Crystal record: Er5Pr4Cr10Ge10 (Immm)

The starting structure is that of Er9Fe10Ge10 (Immm), with the Er on one of its sites replaced by Pr, and Fe replaced by Cr.

Method
VASP relaxed the atoms and the lattice in PBE, with PBE PAW potentials (Cr_pv, Ge_d, Pr_3, Er_3), a 520 eV cutoff, Gaussian smearing of 0.1 eV and 5×5×5 k-points along the computed cell's own vectors. The spins are collinear and spin–orbit coupling is left out, so no moment has an orbital part. An atom's moment is the part within a sphere round it, so the atoms' moments needn't add up to the cell's. In a test, such moments on V to Ni lay typically 0.2 to 0.4 μB from measured ordered moments. In a test, a search of spin orders like the one below ended with antiparallel spins for three in four known antiferromagnets, and with parallel ones for seven in eight ferromagnets.

Computing times, on virtual CPUs of a shared Intel Xeon server
Method | k-points | Work | Runs | Total CPU time
PBE (VASP) | 5×5×5 | 1 cell of 29 atoms, relaxed | 8 | 51 h
A total includes any relaxation, mostly from another method's geometry, and further runs for band edges, spin states, other properties or references, whose cells and meshes can differ.

The 4f electrons of Pr are frozen in the core, as in Pr³⁺, so no computed moment includes theirs. By Hund's rules the free ion has 3.2 μB, from spin and orbit together, and a crystal's field can lower that. The 4f electrons of Er are frozen in the core, as in Er³⁺, so no computed moment includes theirs. By Hund's rules the free ion has 9 μB, from spin and orbit together, and a crystal's field can lower that. The PBE formation energy is against the pure elements, each relaxed by the same method, and has no fitted corrections. In a test on known compounds, such values lay typically 0.05 eV per atom from measured enthalpies, and over 0.18 in one case of ten. It doesn't show whether the crystal is stable against other compounds.

Structure
The crystal is orthorhombic, Immm (No. 71), with a = 5.792 Å, b = 13.633 Å, c = 14.423 Å. These and the sites are of the conventional cell, and the computed one has 29 atoms.

Element | Site | Position | Spin moment in PBE, without the 4f electrons of Pr and Er (μB)
Cr | 16o | 0.2428, 0.1388, 0.3452 | 2.68
Cr | 4i | 0, 0, 0.4016 | −2.40
Ge | 4e | 0.2263, 0, 0 | 0.00
Ge | 8l | 0, 0.2100, 0.2030 | −0.12
Ge | 4j | 0, 1/2, 0.2116 | −0.08
Ge | 4h | 0, 0.1706, 1/2 | −0.05
Pr | 8l | 0, 0.3553, 0.3677 | −0.05
Er | 4i | 0, 0, 0.1912 | −0.07
Er | 4g | 0, 0.2173, 0 | −0.09
Er | 2d | 0, 1/2, 0 | −0.14

Results
Net spin moment of the 29-atom cell, without the 4f electrons of Pr and Er: PBE gives 16.18 μB
Formation energy: PBE gives −0.349 eV/atom
Volume: PBE gives 19.64 Å³ per atom

In PBE the state given has antiparallel spins that don't cancel, and no gap or one of under 0.1 eV. Its spins started with sizes of 3 μB on Cr. The crystal was first relaxed from a start with parallel spins, and two other patterns of signs were then tried at that geometry. The first state is the one given. The nearest other had antiparallel spins that cancel, and lay 29 meV per atom of Cr above it. An order that wasn't tried may lie lower. The relaxation kept the symmetry of the atoms and their starting spins. Any distortions of under 0.02 Å were then averaged out.